Relaxed structures: CoFe2O4

In CoFe2O4, a fraction x of the Fe atoms was replaced by Cr. Every composition used one cell of 14 atoms with 4 of these sites, and the atoms and the lattice relaxed.

CoCrFeO4 (Imma), spin-polarized, not the ground state, relaxed in PBE (VASP):
{"group": "Imma", "cell": {"a": 5.734, "b": 5.912, "c": 8.317}, "sites": [["Co", "4e", 0, 0.25, 0.3714], ["Cr", "4a", 0, 0, 0], ["Fe", "4d", 0.25, 0.25, 0.75], ["O", "8h", 0, 0.0239, 0.7598], ["O", "8i", 0.2315, 0.25, 0.9854]]}

CoCr2O4 (Fd-3m), spin-polarized, not the ground state, relaxed in PBE (VASP):
{"group": "Fd-3m", "origin": 2, "cell": {"a": 8.408}, "sites": [["Co", "8a", 0.125, 0.125, 0.125], ["Cr", "16d", 0, 0, 0.5], ["O", "32e", 0.0112, 0.0112, 0.7388]]}
